Relaxed structures: CsK2Sb

In CsK2Sb, one Sb atom in 8 was replaced by As or Se. All runs used one cell of 32 atoms, in which the atoms and the lattice relaxed.

CsK2Sb (Fm-3m), relaxed in SOGGA (VASP):
{"group": "Fm-3m", "cell": {"a": 8.526}, "sites": [["Cs", "4a", 0, 0, 0], ["K", "8c", 0.25, 0.25, 0.25], ["Sb", "4b", 0, 0, 0.5]]}

As substituting for Sb in CsK2Sb (Fm-3m), 1 in 8, relaxed in r2SCAN (VASP):
{"group": "Fm-3m", "cell": {"a": 17.205}, "sites": [["As", "4b", 0, 0, 0.5], ["Cs", "8c", 0.25, 0.25, 0.25], ["Cs", "24e", 0, 0, 0.2477], ["K", "32f", 0.1218, 0.1218, 0.3782], ["K", "32f", 0.1261, 0.1261, 0.1261], ["Sb", "4a", 0, 0, 0], ["Sb", "24d", 0, 0.25, 0.25]]}

As substituting for Sb in CsK2Sb (Fm-3m), 1 in 8, relaxed in PBEsol (VASP):
{"group": "Fm-3m", "cell": {"a": 17.022}, "sites": [["As", "4b", 0, 0, 0.5], ["Cs", "8c", 0.25, 0.25, 0.25], ["Cs", "24e", 0, 0, 0.2471], ["K", "32f", 0.1218, 0.1218, 0.3782], ["K", "32f", 0.1262, 0.1262, 0.1262], ["Sb", "4a", 0, 0, 0], ["Sb", "24d", 0, 0.25, 0.25]]}

As substituting for Sb in CsK2Sb (Fm-3m), 1 in 8, relaxed in SOGGA (VASP):
{"group": "Fm-3m", "cell": {"a": 16.971}, "sites": [["As", "4b", 0, 0, 0.5], ["Cs", "8c", 0.25, 0.25, 0.25], ["Cs", "24e", 0, 0, 0.2472], ["K", "32f", 0.1218, 0.1218, 0.3782], ["K", "32f", 0.1262, 0.1262, 0.1262], ["Sb", "4a", 0, 0, 0], ["Sb", "24d", 0, 0.25, 0.25]]}

As substituting for Sb in CsK2Sb (Fm-3m), 1 in 8, relaxed in HSE06 (VASP):
{"group": "Fm-3m", "cell": {"a": 17.259}, "sites": [["As", "4b", 0, 0, 0.5], ["Cs", "8c", 0.25, 0.25, 0.25], ["Cs", "24e", 0, 0, 0.2471], ["K", "32f", 0.1218, 0.1218, 0.3782], ["K", "32f", 0.1262, 0.1262, 0.1262], ["Sb", "4a", 0, 0, 0], ["Sb", "24d", 0, 0.25, 0.25]]}

Se substituting for Sb in CsK2Sb (Fm-3m), 1 in 8, relaxed in r2SCAN (VASP):
{"group": "Fm-3m", "cell": {"a": 17.247}, "sites": [["Cs", "8c", 0.25, 0.25, 0.25], ["Cs", "24e", 0, 0, 0.2431], ["K", "32f", 0.1235, 0.1235, 0.3765], ["K", "32f", 0.1267, 0.1267, 0.1267], ["Sb", "4a", 0, 0, 0], ["Sb", "24d", 0, 0.25, 0.25], ["Se", "4b", 0, 0, 0.5]]}

Se substituting for Sb in CsK2Sb (Fm-3m), 1 in 8, relaxed in PBEsol (VASP):
{"group": "Fm-3m", "cell": {"a": 17.06}, "sites": [["Cs", "8c", 0.25, 0.25, 0.25], ["Cs", "24e", 0, 0, 0.2424], ["K", "32f", 0.1232, 0.1232, 0.3768], ["K", "32f", 0.127, 0.127, 0.127], ["Sb", "4a", 0, 0, 0], ["Sb", "24d", 0, 0.25, 0.25], ["Se", "4b", 0, 0, 0.5]]}

Se substituting for Sb in CsK2Sb (Fm-3m), 1 in 8, relaxed in SOGGA (VASP):
{"group": "Fm-3m", "cell": {"a": 17.007}, "sites": [["Cs", "8c", 0.25, 0.25, 0.25], ["Cs", "24e", 0, 0, 0.2424], ["K", "32f", 0.1232, 0.1232, 0.3768], ["K", "32f", 0.127, 0.127, 0.127], ["Sb", "4a", 0, 0, 0], ["Sb", "24d", 0, 0.25, 0.25], ["Se", "4b", 0, 0, 0.5]]}

Se substituting for Sb in CsK2Sb (Fm-3m), 1 in 8, relaxed in HSE06 (VASP):
{"group": "Fm-3m", "cell": {"a": 17.306}, "sites": [["Cs", "8c", 0.25, 0.25, 0.25], ["Cs", "24e", 0, 0, 0.2428], ["K", "32f", 0.1237, 0.1237, 0.3763], ["K", "32f", 0.1268, 0.1268, 0.1268], ["Sb", "4a", 0, 0, 0], ["Sb", "24d", 0, 0.25, 0.25], ["Se", "4b", 0, 0, 0.5]]}
